Relaxed structures: Sc2InN3

Hydrostatic pressure was applied to Sc2InN3. The atoms and the lattice relaxed at each pressure.

Sc2InN3 (P-3m1), relaxed in mBEEF (VASP):
{"group": "P-3m1", "cell": {"a": 3.247, "c": 7.834}, "sites": [["In", "1b", 0, 0, 0.5], ["N", "1a", 0, 0, 0], ["N", "2d", "1/3", "2/3", 0.3258], ["Sc", "2d", "1/3", "2/3", 0.834]]}

Sc2InN3 (P-3m1), relaxed in r2SCAN0 (VASP):
{"group": "P-3m1", "cell": {"a": 3.222, "c": 7.805}, "sites": [["In", "1b", 0, 0, 0.5], ["N", "1a", 0, 0, 0], ["N", "2d", "1/3", "2/3", 0.3263], ["Sc", "2d", "1/3", "2/3", 0.834]]}

Sc2InN3 (P-3m1), relaxed in HSE06 (VASP):
{"group": "P-3m1", "cell": {"a": 3.228, "c": 7.814}, "sites": [["In", "1b", 0, 0, 0.5], ["N", "1a", 0, 0, 0], ["N", "2d", "1/3", "2/3", 0.3255], ["Sc", "2d", "1/3", "2/3", 0.8342]]}

Sc2InN3 (P-3m1), at 2 GPa, relaxed in r2SCAN (VASP):
{"group": "P-3m1", "cell": {"a": 3.229, "c": 7.813}, "sites": [["In", "1b", 0, 0, 0.5], ["N", "1a", 0, 0, 0], ["N", "2d", "1/3", "2/3", 0.3252], ["Sc", "2d", "1/3", "2/3", 0.8343]]}

Sc2InN3 (P-3m1), at 2 GPa, relaxed in PBEsol (Quantum ESPRESSO):
{"group": "P-3m1", "cell": {"a": 3.206, "c": 7.739}, "sites": [["In", "1b", 0, 0, 0.5], ["N", "1a", 0, 0, 0], ["N", "2d", "1/3", "2/3", 0.324], ["Sc", "2d", "1/3", "2/3", 0.8344]]}

Sc2InN3 (P-3m1), at 2 GPa, relaxed in mBEEF (VASP):
{"group": "P-3m1", "cell": {"a": 3.235, "c": 7.811}, "sites": [["In", "1b", 0, 0, 0.5], ["N", "1a", 0, 0, 0], ["N", "2d", "1/3", "2/3", 0.3258], ["Sc", "2d", "1/3", "2/3", 0.834]]}

Sc2InN3 (P-3m1), at 2 GPa, relaxed in r2SCAN0 (VASP):
{"group": "P-3m1", "cell": {"a": 3.212, "c": 7.781}, "sites": [["In", "1b", 0, 0, 0.5], ["N", "1a", 0, 0, 0], ["N", "2d", "1/3", "2/3", 0.3263], ["Sc", "2d", "1/3", "2/3", 0.834]]}

Sc2InN3 (P-3m1), at 2 GPa, relaxed in HSE06 (VASP):
{"group": "P-3m1", "cell": {"a": 3.218, "c": 7.788}, "sites": [["In", "1b", 0, 0, 0.5], ["N", "1a", 0, 0, 0], ["N", "2d", "1/3", "2/3", 0.3254], ["Sc", "2d", "1/3", "2/3", 0.8342]]}

Sc2InN3 (P-3m1), at 4 GPa, relaxed in r2SCAN (VASP):
{"group": "P-3m1", "cell": {"a": 3.22, "c": 7.787}, "sites": [["In", "1b", 0, 0, 0.5], ["N", "1a", 0, 0, 0], ["N", "2d", "1/3", "2/3", 0.3253], ["Sc", "2d", "1/3", "2/3", 0.8343]]}

Sc2InN3 (P-3m1), at 4 GPa, relaxed in PBEsol (Quantum ESPRESSO):
{"group": "P-3m1", "cell": {"a": 3.197, "c": 7.713}, "sites": [["In", "1b", 0, 0, 0.5], ["N", "1a", 0, 0, 0], ["N", "2d", "1/3", "2/3", 0.324], ["Sc", "2d", "1/3", "2/3", 0.8344]]}

Sc2InN3 (P-3m1), at 4 GPa, relaxed in mBEEF (VASP):
{"group": "P-3m1", "cell": {"a": 3.224, "c": 7.789}, "sites": [["In", "1b", 0, 0, 0.5], ["N", "1a", 0, 0, 0], ["N", "2d", "1/3", "2/3", 0.3258], ["Sc", "2d", "1/3", "2/3", 0.834]]}

Sc2InN3 (P-3m1), at 4 GPa, relaxed in r2SCAN0 (VASP):
{"group": "P-3m1", "cell": {"a": 3.203, "c": 7.757}, "sites": [["In", "1b", 0, 0, 0.5], ["N", "1a", 0, 0, 0], ["N", "2d", "1/3", "2/3", 0.3263], ["Sc", "2d", "1/3", "2/3", 0.834]]}

Sc2InN3 (P-3m1), at 4 GPa, relaxed in HSE06 (VASP):
{"group": "P-3m1", "cell": {"a": 3.209, "c": 7.764}, "sites": [["In", "1b", 0, 0, 0.5], ["N", "1a", 0, 0, 0], ["N", "2d", "1/3", "2/3", 0.3254], ["Sc", "2d", "1/3", "2/3", 0.8342]]}

Sc2InN3 (P-3m1), at 8 GPa, relaxed in r2SCAN (VASP):
{"group": "P-3m1", "cell": {"a": 3.202, "c": 7.739}, "sites": [["In", "1b", 0, 0, 0.5], ["N", "1a", 0, 0, 0], ["N", "2d", "1/3", "2/3", 0.3252], ["Sc", "2d", "1/3", "2/3", 0.8343]]}

Sc2InN3 (P-3m1), at 8 GPa, relaxed in PBEsol (Quantum ESPRESSO):
{"group": "P-3m1", "cell": {"a": 3.179, "c": 7.665}, "sites": [["In", "1b", 0, 0, 0.5], ["N", "1a", 0, 0, 0], ["N", "2d", "1/3", "2/3", 0.324], ["Sc", "2d", "1/3", "2/3", 0.8344]]}

Sc2InN3 (P-3m1), at 8 GPa, relaxed in mBEEF (VASP):
{"group": "P-3m1", "cell": {"a": 3.203, "c": 7.748}, "sites": [["In", "1b", 0, 0, 0.5], ["N", "1a", 0, 0, 0], ["N", "2d", "1/3", "2/3", 0.3259], ["Sc", "2d", "1/3", "2/3", 0.8339]]}

Sc2InN3 (P-3m1), at 8 GPa, relaxed in r2SCAN0 (VASP):
{"group": "P-3m1", "cell": {"a": 3.186, "c": 7.713}, "sites": [["In", "1b", 0, 0, 0.5], ["N", "1a", 0, 0, 0], ["N", "2d", "1/3", "2/3", 0.3262], ["Sc", "2d", "1/3", "2/3", 0.834]]}

Sc2InN3 (P-3m1), at 8 GPa, relaxed in HSE06 (VASP):
{"group": "P-3m1", "cell": {"a": 3.191, "c": 7.717}, "sites": [["In", "1b", 0, 0, 0.5], ["N", "1a", 0, 0, 0], ["N", "2d", "1/3", "2/3", 0.3254], ["Sc", "2d", "1/3", "2/3", 0.8342]]}
